Crystal record: Tl2HF (P4/mmm)

Tl2HF was modelled from Cs2HF (P4/mmm; itself made from CsF by substitution) by replacing Cs by Tl.

How was it computed?
VASP relaxed the cell in PBEsol, with PBE PAW potentials (H, F, Tl_d), a 520 eV cutoff, Gaussian smearing of 0.1 eV. A copy was also relaxed with the machine-learned potential PET-MAD-S 1.6.

Computing times, on virtual CPUs of a shared server
Method | k-points | One run
PBEsol (VASP) | 8×8×6 | 2.3 min on 1 CPU
r2SCAN (VASP) | 8×8×6 | 7.3 min on 2 CPUs
PET-MAD-S 1.6 | n/a | under 1 s on 1 CPU
One run is the wall time to compute the 4-atom cell from scratch, at fixed geometry with those k-points, plus any analysis of its bands, orbitals and charges, which differs between methods.

A machine-learned potential finds that this structure, once disturbed, distorts and gains at least 71 meV per atom. The density of states is a broadened average over interpolated bands, and can be 20% or more from the value at the Fermi level itself.

Where are the atoms?
data_Tl2HF
_symmetry_space_group_name_H-M 'P4/mmm'
_symmetry_Int_Tables_number 123
_cell_length_a 3.833
_cell_length_b 3.833
_cell_length_c 5.355
_cell_angle_alpha 90
_cell_angle_beta 90
_cell_angle_gamma 90
loop_
_atom_site_label
_atom_site_fract_x
_atom_site_fract_y
_atom_site_fract_z
H1 0.5 0.5 0
F1 0 0 0.5
Tl1 0 0 0
Tl2 0.5 0.5 0.5

What does the calculation predict?
Formation energy (eV/atom): PBEsol gives −0.597, PET-MAD-S 1.6 gives −0.706
Volume per atom (Å³): PBEsol gives 19.67, PET-MAD-S 1.6 gives 20.51
Bulk modulus (GPa): PET-MAD-S 1.6 gives 31
Density of states at E_F (states/eV per atom): PBEsol gives 0.11
Shear modulus (GPa): PET-MAD-S 1.6 gives 5
Highest phonon at Γ (cm⁻¹): PBEsol gives 113, PET-MAD-S 1.6 gives 78

It has no band gap in PBEsol.

What is known of its stability?
At 0 K, PBEsol finds it unstable, with imaginary vibration at the zone centre (down to 515i cm⁻¹).